CH8N4O4Se (P-1)

CH8N4O4Se was built from CH8N4O4S (P-1) by replacing S by Se.

How was it computed?
Structure relaxed by r2SCAN+D3(BJ) in our DFT code. Also run on that structure: the hybrid HSE06+D3(BJ) (our DFT code).

Computing times, on virtual CPUs of a shared AMD EPYC server
Method | k-points | One run
r2SCAN+D3(BJ) (our DFT code) | 4×3×3 | 74 s on 1 CPU
r2SCAN+D3(BJ) (VASP) | 4×3×3 | not given
r2SCAN+D4 (VASP) | 4×3×3 | not given
HSEsol (VASP) | 3×2×2 | not given
HSE06+D3(BJ) (our DFT code) | 3×2×2 | 1.8 min on 1 CPU
HSE06+BSE (VASP) | 4×4×3 | not given
One run is the wall time to compute the 36-atom cell from scratch, at fixed geometry with those k-points, plus any analysis of its bands, orbitals and charges, which differs between methods. Semilocal runs correct the energies, forces and stresses of HSEsol (VASP) and HSE06+D3(BJ) (our DFT code) for a coarse k-mesh, and a single run's time leaves them out. The time of a method with +BSE in its name includes its semilocal bands and screening, but not the run whose gap it borrows.

The formation energy's elemental references include diamond-cubic C. The HSE06+D3(BJ) k-mesh is coarse, which can put its gap about 0.05 eV off.

Where are the atoms?
The crystal is triclinic, P-1 (No. 2), with a = 6.223 Å, b = 7.295 Å, c = 7.822 Å, α = 107.3°, β = 104.6°, γ = 95.6°. Its sites are H 2i (0.361, 0.100, 0.649), 2i (0.101, 0.156, 0.662), 2i (0.703, 0.287, 0.032), 2i (0.526, 0.390, 0.152), 2i (0.572, 0.209, 0.337), 2i (0.184, 0.551, 0.744), 2i (0.043, 0.224, 0.165), 2i (0.105, 0.009, 0.202); C 2i (0.815, 0.073, 0.250); N 2i (0.679, 0.338, 0.166), 2i (0.217, 0.068, 0.680), 2i (0.997, 0.106, 0.200), 2i (0.645, 0.177, 0.229); O 2i (0.260, 0.429, 0.134), 2i (0.253, 0.805, 0.172), 2i (0.504, 0.283, 0.542), 2i (0.041, 0.634, 0.363); Se 2i (0.261, 0.644, 0.283).

What is known of its stability?
At 0 K, rVV10 in our DFT code finds almost no stiffness against one strain.

What does the calculation predict?
Method | Band gap (eV) | Formation energy (eV/atom) | Volume per atom (Å³) | Harmonic-mean electron mass (m_e)
r2SCAN+D3(BJ) | 4.88 | −0.485 | 8.95 | 0.935
HSE06+D3(BJ) | 6.07 | n/a | n/a | 0.871

In r2SCAN+D3(BJ) the gap is indirect; the valence edge is mainly N p and O p. The machine-learned potential MACE-MPA-0+D3(BJ) disagrees on the volume per atom, giving 10.10 Å³. r2SCAN+D3(BJ)-ATM in our DFT code has no result, as its relaxation didn't settle in 14 steps. Excitons were added by the Bethe-Salpeter equation (HSE06+BSE, in VASP), on r2SCAN bands moved rigidly to the gap of HSE06+D3(BJ). In tests, such excitons' binding energies lay 10 to 90% above those of published calculations. The ions are held still. In a polar crystal their screening weakens the real binding, at times severalfold if it is well under 1 eV. The equation's k-mesh and limited bands can put its refractive index 5% off, or 10% near the absorption edge. HSE06's gap is often 1 to 3 eV too narrow in a wide-gap crystal, and about 1 eV in a thin film, which puts the excitons too low by as much, and an index up to 15% too high. In HSE06+BSE, the lowest direct exciton's binding energy is 2.44 eV, the lowest bright exciton's energy is 5.11 eV and the mean refractive index at 589 nm is 1.70. The binding energy counts from the smallest direct gap, and that exciton is dark or weak.